Relaxed structures: SrCaF2

The amount of O in SrCaF2 was varied, by putting it in place of one F atom in cells of 32, 16 and 8 atoms. In each cell the atoms and the lattice relaxed.

SrCaF2 (R-3m), relaxed in PBEsol:
{"group": "R-3m", "cell": {"a": 4.101, "c": 18.532}, "sites": [["Ca", "3b", 0, 0, 0.5], ["F", "6c", 0, 0, 0.3784], ["Sr", "3a", 0, 0, 0]]}

SrCaF2 (R-3m), relaxed in HSE06:
{"group": "R-3m", "cell": {"a": 4.15, "c": 18.776}, "sites": [["Ca", "3b", 0, 0, 0.5], ["F", "6c", 0, 0, 0.3782], ["Sr", "3a", 0, 0, 0]]}

SrCaF2 (R-3m), relaxed in HISS:
{"group": "R-3m", "cell": {"a": 4.141, "c": 18.745}, "sites": [["Ca", "3b", 0, 0, 0.5], ["F", "6c", 0, 0, 0.3778], ["Sr", "3a", 0, 0, 0]]}

O substituting for F in SrCaF2 (R-3m), 6.25% O, relaxed in r2SCAN:
{"group": "R3m", "cell": {"a": 8.215, "c": 37.774}, "sites": [["Ca", "3a", 0, 0, 0.2478], ["Ca", "3a", 0, 0, 0.7504], ["Ca", "9b", 0.0002, 0.5001, 0.2507], ["Ca", "9b", 0.1673, 0.3345, 0.0825], ["F", "3a", 0, 0, 0.3111], ["F", "3a", 0, 0, 0.6894], ["F", "3a", 0, 0, 0.8098], ["F", "9b", 0.0004, 0.5002, 0.3109], ["F", "9b", 0.0017, 0.5009, 0.689], ["F", "9b", 0.002, 0.501, 0.1908], ["F", "9b", 0.1728, 0.3455, 0.142], ["O", "3a", 0, 0, 0.1903], ["Sr", "3a", 0, 0, 0.5007], ["Sr", "3a", 0, 0, 0.9997], ["Sr", "9b", 0.0011, 0.5006, 0.9997], ["Sr", "9b", 0.1744, 0.3489, 0.8345]]}

O substituting for F in SrCaF2 (R-3m), 6.25% O, relaxed in PBEsol:
{"group": "R3m", "cell": {"a": 8.137, "c": 37.591}, "sites": [["Ca", "3a", 0, 0, 0.2522], ["Ca", "3a", 0, 0, 0.7496], ["Ca", "9b", 0.0011, 0.5006, 0.7508], ["Ca", "9b", 0.1668, 0.3336, 0.5827], ["F", "3a", 0, 0, 0.1891], ["F", "3a", 0, 0, 0.6906], ["F", "3a", 0, 0, 0.8103], ["F", "9b", 0.0121, 0.5061, 0.6915], ["F", "9b", 0.1669, 0.3339, 0.5227], ["F", "9b", 0.1675, 0.3351, 0.6423], ["F", "9b", 0.1676, 0.3352, 0.1441], ["O", "3a", 0, 0, 0.3095], ["Sr", "3a", 0, 0, 0.5004], ["Sr", "3a", 0, 0, 0.9992], ["Sr", "9b", 0.0157, 0.5079, 0.9987], ["Sr", "9b", 0.1673, 0.3345, 0.8336]]}

O substituting for F in SrCaF2 (R-3m), 6.25% O, relaxed in HSE06:
{"group": "R3m", "cell": {"a": 8.236, "c": 38.066}, "sites": [["Ca", "3a", 0, 0, 0.2527], ["Ca", "3a", 0, 0, 0.7495], ["Ca", "9b", 0.0011, 0.5006, 0.7508], ["Ca", "9b", 0.1668, 0.3336, 0.5826], ["F", "3a", 0, 0, 0.1889], ["F", "3a", 0, 0, 0.6905], ["F", "3a", 0, 0, 0.8105], ["F", "9b", 0.0128, 0.5064, 0.6915], ["F", "9b", 0.1668, 0.3336, 0.5226], ["F", "9b", 0.1678, 0.3356, 0.1442], ["F", "9b", 0.1681, 0.3362, 0.6422], ["O", "3a", 0, 0, 0.3098], ["Sr", "3a", 0, 0, 0.5003], ["Sr", "3a", 0, 0, 0.9993], ["Sr", "9b", 0.017, 0.5085, 0.9987], ["Sr", "9b", 0.1673, 0.3346, 0.8336]]}

O substituting for F in SrCaF2 (R-3m), 6.25% O, relaxed in HISS:
{"group": "R3m", "cell": {"a": 8.22, "c": 37.988}, "sites": [["Ca", "3a", 0, 0, 0.2474], ["Ca", "3a", 0, 0, 0.7505], ["Ca", "9b", 0.0002, 0.5001, 0.2507], ["Ca", "9b", 0.1672, 0.3344, 0.0825], ["F", "3a", 0, 0, 0.3112], ["F", "3a", 0, 0, 0.6893], ["F", "3a", 0, 0, 0.8098], ["F", "9b", 0.0003, 0.5001, 0.311], ["F", "9b", 0.002, 0.501, 0.6889], ["F", "9b", 0.0028, 0.5014, 0.1909], ["F", "9b", 0.173, 0.346, 0.1421], ["O", "3a", 0, 0, 0.1901], ["Sr", "3a", 0, 0, 0.5007], ["Sr", "3a", 0, 0, 0.9997], ["Sr", "9b", 0.0012, 0.5006, 0.9997], ["Sr", "9b", 0.175, 0.3501, 0.8346]]}

O substituting for F in SrCaF2 (R-3m), 12.5% O, relaxed in r2SCAN:
{"group": "R3m", "cell": {"a": 8.142, "c": 19.137}, "sites": [["Ca", "3a", 0, 0, 0.996], ["Ca", "9b", 0.0008, 0.5004, 0.9998], ["F", "3a", 0, 0, 0.1193], ["F", "9b", 0.0112, 0.5056, 0.1172], ["F", "9b", 0.1684, 0.3368, 0.215], ["O", "3a", 0, 0, 0.8819], ["Sr", "3a", 0, 0, 0.5008], ["Sr", "9b", 0.0138, 0.5069, 0.5021]]}

O substituting for F in SrCaF2 (R-3m), 12.5% O, relaxed in PBEsol:
{"group": "R3m", "cell": {"a": 8.065, "c": 19.037}, "sites": [["Ca", "3a", 0, 0, 0.996], ["Ca", "9b", 0.0007, 0.5003, 0.9997], ["F", "3a", 0, 0, 0.1185], ["F", "9b", 0.0111, 0.5055, 0.1167], ["F", "9b", 0.1683, 0.3366, 0.2155], ["O", "3a", 0, 0, 0.8822], ["Sr", "3a", 0, 0, 0.5009], ["Sr", "9b", 0.014, 0.507, 0.5022]]}

O substituting for F in SrCaF2 (R-3m), 12.5% O, relaxed in HSE06:
{"group": "R3m", "cell": {"a": 8.162, "c": 19.274}, "sites": [["Ca", "3a", 0, 0, 0.9952], ["Ca", "9b", 0.0008, 0.5004, 0.9998], ["F", "3a", 0, 0, 0.1185], ["F", "9b", 0.012, 0.506, 0.1169], ["F", "9b", 0.1689, 0.3378, 0.2155], ["O", "3a", 0, 0, 0.8816], ["Sr", "3a", 0, 0, 0.5008], ["Sr", "9b", 0.0151, 0.5075, 0.5024]]}

O substituting for F in SrCaF2 (R-3m), 12.5% O, relaxed in HISS:
{"group": "R3m", "cell": {"a": 8.15, "c": 19.227}, "sites": [["Ca", "3a", 0, 0, 0.9953], ["Ca", "9b", 0.0009, 0.5005, 0.9999], ["F", "3a", 0, 0, 0.1189], ["F", "9b", 0.0118, 0.5059, 0.1173], ["F", "9b", 0.1688, 0.3375, 0.2151], ["O", "3a", 0, 0, 0.8814], ["Sr", "3a", 0, 0, 0.5008], ["Sr", "9b", 0.0149, 0.5075, 0.5023]]}

O substituting for F in SrCaF2 (R-3m), 25% O, relaxed in r2SCAN:
8
Lattice="2.0034 -3.47 0 -2.0034 -3.47 0 0 -2.3134 -13.0836" pbc="T T T"
Sr 0 -2.313 -12.912
O 0 -6.94 -11.961
Ca 0 -6.94 -9.865
F 0 -6.94 -7.444
Sr 0 -4.627 -6.56
F 0 -2.313 -5.644
Ca 0 -2.313 -3.328
F 0 -2.313 -1.161

O substituting for F in SrCaF2 (R-3m), 25% O, relaxed in PBEsol:
8
Lattice="1.9843 -3.4369 0 -1.9843 -3.4369 0 0 -2.2913 -13.0154" pbc="T T T"
Sr 0 -2.291 -12.839
O 0 -6.874 -11.898
Ca 0 -6.874 -9.817
F 0 -6.874 -7.416
Sr 0 -4.583 -6.525
F 0 -2.291 -5.604
Ca 0 -2.291 -3.31
F 0 -2.291 -1.161

O substituting for F in SrCaF2 (R-3m), 25% O, relaxed in HSE06:
8
Lattice="2.0061 -3.4747 0 -2.0061 -3.4747 0 0 -2.3165 -13.1827" pbc="T T T"
Sr 0 -2.317 -12.989
O 0 -6.949 -12.047
Ca 0 -6.949 -9.954
F 0 -6.949 -7.507
Sr 0 -4.633 -6.61
F 0 -2.317 -5.686
Ca 0 -2.316 -3.348
F 0 -2.316 -1.182

O substituting for F in SrCaF2 (R-3m), 25% O, relaxed in HISS:
8
Lattice="2.0028 -3.4689 0 -2.0028 -3.4689 0 0 -2.3126 -13.1482" pbc="T T T"
Sr 0 -2.313 -12.957
O 0 -6.938 -12.016
Ca 0 -6.938 -9.922
F 0 -6.938 -7.485
Sr 0 -4.625 -6.592
F 0 -2.313 -5.68
Ca 0 -2.313 -3.342
F 0 -2.313 -1.172
